Hf2RhAg3 (P4mm)

This crystal was modelled from Hf2RhAu3 (P4mm) by replacing Au by Ag.

Method
Our DFT code relaxed the cell in r2SCAN, with our DFT code's soft PAW datasets, plane waves to 500 eV, Gaussian smearing of 0.1 eV. A copy was also relaxed with PBEsol (our DFT code) and the machine-learned potential MACE-MPA-0.

Computing times, on virtual CPUs of a shared AMD EPYC server
Method | k-points | One run
r2SCAN (our DFT code) | 11×11×5 | 80 s on 1 CPU
PBEsol (our DFT code) | 11×11×5 | 44 s on 1 CPU
r2SCAN+rVV10 (VASP) | 11×11×5 | not given
r2SCAN-L (VASP) | 11×11×5 | not given
MACE-MPA-0 | n/a | under 1 s on 1 CPU
One run is the wall time to compute the 6-atom cell from scratch, at fixed geometry with those k-points, plus any analysis of its bands, orbitals and charges, which differs between methods.

The density of states is a broadened average over interpolated bands, and can be 20% or more from the value at the Fermi level itself.

Structure
The crystal is tetragonal (P4mm). Its primitive cell in extended XYZ format, in Å:
6
Lattice="2.4587 0 2.4587 2.4587 0 -2.4587 0 8.8268 0" pbc="T T T"
Rh 0 2.955 0
Hf 0 0.005 0
Hf 2.459 4.199 0
Ag 0 5.853 0
Ag 2.459 1.41 0
Ag 2.459 7.274 0

Stability
At 0 K, r2SCAN finds no imaginary vibration at the zone centre, though PBEsol finds it unstable against strain.

Properties
Formation energy (eV/atom): r2SCAN gives −0.251, PBEsol gives −0.280, MACE-MPA-0 gives −0.269
Volume per atom (Å³): r2SCAN gives 17.79, PBEsol gives 17.39, MACE-MPA-0 gives 18.19
Bulk modulus (GPa): MACE-MPA-0 gives 125
Density of states at E_F (states/eV per atom): r2SCAN gives 0.56, PBEsol gives 0.59
Highest phonon at Γ (cm⁻¹): r2SCAN gives 175, PBEsol gives 178, MACE-MPA-0 gives 157

It has no band gap in r2SCAN.